Relaxed structures: Zn5S2Se3

A uniaxial stress strained Zn5S2Se3 along [010]. Positive strain is tensile. Indices refer to the conventional cell of the ordered crystal (Imm2). On the cubic axes of the simpler crystal in which S and Se aren't told apart, [010] is of the type <110>. The atoms and the rest of the lattice relaxed, so that the only stress is the imposed one.

Zn5S2Se3 (Imm2), -2.4% uniaxial strain along [010], relaxed in r2SCAN:
{"group": "Imm2", "cell": {"a": 3.926, "b": 19.169, "c": 5.631}, "sites": [["S", "4d", 0, 0.0982, 0.2532], ["Se", "2b", 0, 0.5, 0.251], ["Se", "4d", 0, 0.3002, 0.2515], ["Zn", "2a", 0, 0, 0.0079], ["Zn", "4d", 0, 0.1953, 0.0069], ["Zn", "4d", 0, 0.3999, 0.984]]}

Zn5S2Se3 (Imm2), -2.4% uniaxial strain along [010], relaxed in PBEsol:
{"group": "Imm2", "cell": {"a": 3.904, "b": 19.056, "c": 5.599}, "sites": [["S", "4d", 0, 0.0981, 0.7465], ["Se", "2b", 0, 0.5, 0.749], ["Se", "4d", 0, 0.3002, 0.7486], ["Zn", "2a", 0, 0, 0.9919], ["Zn", "4d", 0, 0.1951, 0.993], ["Zn", "4d", 0, 0.3998, 0.0164]]}

Zn5S2Se3 (Imm2), -1.2% uniaxial strain along [010], relaxed in r2SCAN:
{"group": "Imm2", "cell": {"a": 3.927, "b": 19.405, "c": 5.592}, "sites": [["S", "4d", 0, 0.4018, 0.2521], ["Se", "2a", 0, 0, 0.25], ["Se", "4d", 0, 0.1998, 0.2503], ["Zn", "2b", 0, 0.5, 0.0091], ["Zn", "4d", 0, 0.1001, 0.985], ["Zn", "4d", 0, 0.3047, 0.008]]}

Zn5S2Se3 (Imm2), -1.2% uniaxial strain along [010], relaxed in PBEsol:
{"group": "Imm2", "cell": {"a": 3.904, "b": 19.29, "c": 5.56}, "sites": [["S", "4d", 0, 0.0981, 0.7476], ["Se", "2b", 0, 0.5, 0.7501], ["Se", "4d", 0, 0.3002, 0.7498], ["Zn", "2a", 0, 0, 0.9907], ["Zn", "4d", 0, 0.1951, 0.9918], ["Zn", "4d", 0, 0.3999, 0.0154]]}

Zn5S2Se3 (Imm2), +1.2% uniaxial strain along [010], relaxed in r2SCAN:
{"group": "Imm2", "cell": {"a": 3.928, "b": 19.876, "c": 5.511}, "sites": [["S", "4d", 0, 0.0982, 0.2502], ["Se", "2b", 0, 0.5, 0.248], ["Se", "4d", 0, 0.3002, 0.2482], ["Zn", "2a", 0, 0, 0.0114], ["Zn", "4d", 0, 0.1953, 0.01], ["Zn", "4d", 0, 0.3999, 0.9869]]}

Zn5S2Se3 (Imm2), +1.2% uniaxial strain along [010], relaxed in PBEsol:
{"group": "Imm2", "cell": {"a": 3.905, "b": 19.759, "c": 5.479}, "sites": [["S", "4d", 0, 0.0981, 0.2504], ["Se", "2b", 0, 0.5, 0.2479], ["Se", "4d", 0, 0.3001, 0.2479], ["Zn", "2a", 0, 0, 0.0117], ["Zn", "4d", 0, 0.1951, 0.0102], ["Zn", "4d", 0, 0.3999, 0.9867]]}

Zn5S2Se3 (Imm2), +2.4% uniaxial strain along [010], relaxed in r2SCAN:
{"group": "Imm2", "cell": {"a": 3.93, "b": 20.112, "c": 5.47}, "sites": [["S", "4d", 0, 0.0982, 0.2493], ["Se", "2b", 0, 0.5, 0.2471], ["Se", "4d", 0, 0.3002, 0.2471], ["Zn", "2a", 0, 0, 0.0125], ["Zn", "4d", 0, 0.1953, 0.0109], ["Zn", "4d", 0, 0.3999, 0.9879]]}

Zn5S2Se3 (Imm2), +2.4% uniaxial strain along [010], relaxed in PBEsol:
{"group": "Imm2", "cell": {"a": 3.906, "b": 19.993, "c": 5.438}, "sites": [["S", "4d", 0, 0.0981, 0.7506], ["Se", "2b", 0, 0.5, 0.753], ["Se", "4d", 0, 0.3001, 0.7532], ["Zn", "2a", 0, 0, 0.9872], ["Zn", "4d", 0, 0.1951, 0.9888], ["Zn", "4d", 0, 0.3999, 0.0123]]}

Zn5S2Se3 (Imm2), +2.4% uniaxial strain along [010], other dimensions held, relaxed in r2SCAN:
{"group": "Imm2", "cell": {"a": 3.927, "b": 20.112, "c": 5.552}, "sites": [["S", "4d", 0, 0.4018, 0.7508], ["Se", "2a", 0, 0, 0.7528], ["Se", "4d", 0, 0.1997, 0.7527], ["Zn", "2b", 0, 0.5, 0.9877], ["Zn", "4d", 0, 0.1, 0.012], ["Zn", "4d", 0, 0.3047, 0.9893]]}

Zn5S2Se3 (Imm2), +2.4% uniaxial strain along [010], other dimensions held, relaxed in PBEsol:
{"group": "Imm2", "cell": {"a": 3.904, "b": 19.993, "c": 5.52}, "sites": [["S", "4d", 0, 0.0982, 0.7507], ["Se", "2b", 0, 0.5, 0.7529], ["Se", "4d", 0, 0.3002, 0.7529], ["Zn", "2a", 0, 0, 0.9874], ["Zn", "4d", 0, 0.1951, 0.989], ["Zn", "4d", 0, 0.3999, 0.0122]]}
